Relaxed structures: ScCoO3

The crystal structure of ScCoO3 at 3 GPa was changed from P4mm to Pnma or P63/mmc. The composition was held, and the atoms and the lattice relaxed at 3 GPa within each structure's symmetry.

ScCoO3 (Pnma), at 3 GPa, relaxed in PBEsol (VASP):
{"group": "Pnma", "cell": {"a": 5.274, "b": 7.049, "c": 4.833}, "sites": [["Co", "4b", 0, 0, 0.5], ["O", "4c", 0.0476, 0.25, 0.3685], ["O", "8d", 0.1914, 0.063, 0.8197], ["Sc", "4c", 0.0862, 0.75, 0.0321]]}

ScCoO3 (P63/mmc), at 3 GPa, spin-polarized, relaxed in PBEsol (VASP):
{"group": "P6_3/mmc", "cell": {"a": 3.223, "c": 11.404}, "sites": [["Co", "2d", "1/3", "2/3", 0.75], ["O", "2b", 0, 0, 0.25], ["O", "4f", "1/3", "2/3", 0.586], ["Sc", "2a", 0, 0, 0]]}
